Hexagonal Ag2Hg from first principles

Ag2Hg was derived from In2Bi (P6/mmm) by replacing In by Ag, then replacing Bi by Hg.

We optimised the atoms and lattice with plane-wave PBE in GPAW, keeping the symmetry. For comparison we relaxed it with the machine-learned potential MACE-MPA-0, r2SCAN (VASP) and PBEsol (VASP).

Computing times, on virtual CPUs of a shared server
Method | k-points | One run
PBE (GPAW) | 8×8×11 | 76 s on 2 CPUs
PBEsol (VASP) | 8×8×11 | not given
r2SCAN (VASP) | 8×8×11 | not given
MACE-MPA-0 | n/a | under 1 s on 1 CPU
One run is the wall time to compute the 3-atom cell from scratch, at fixed geometry with those k-points, plus any analysis of its bands, orbitals and charges, which differs between methods.

A machine-learned potential finds that this structure, once disturbed, distorts and gains at least 68 meV per atom. The density of states is a broadened average over interpolated bands, and can be 20% or more from the value at the Fermi level itself. The Fermi velocity is from interpolated bands, which at times puts it 10 to 20% too low.

Formation energy (eV/atom): PBE gives 0.094, MACE-MPA-0 gives 0.105, r2SCAN gives 0.106, PBEsol gives 0.077
Volume per atom (Å³): PBE gives 19.62, MACE-MPA-0 gives 19.57, r2SCAN gives 19.06, PBEsol gives 18.25
Bulk modulus (GPa): PBE gives 74
Density of states at E_F (states/eV per atom): PBE gives 0.32, r2SCAN gives 0.31, PBEsol gives 0.33
Shear modulus (GPa): PBE gives 10
Highest phonon at Γ (cm⁻¹): PBE gives 136, MACE-MPA-0 gives 133, PBEsol gives 156
Mean Fermi velocity (10⁵ m/s): PBE gives 10.9, r2SCAN gives 11.4, PBEsol gives 10.6

It has no band gap in PBE.

At 0 K, PBE finds it unstable, with imaginary vibration at the zone centre (down to 47i cm⁻¹). In PBE it is unstable against its elements.

data_Ag2Hg
_symmetry_space_group_name_H-M 'P6/mmm'
_symmetry_Int_Tables_number 191
_cell_length_a 4.837
_cell_length_b 4.837
_cell_length_c 2.906
_cell_angle_alpha 90
_cell_angle_beta 90
_cell_angle_gamma 120
loop_
_atom_site_label
_atom_site_fract_x
_atom_site_fract_y
_atom_site_fract_z
Ag1 0.3333 0.6667 0.5
Hg1 0 0 0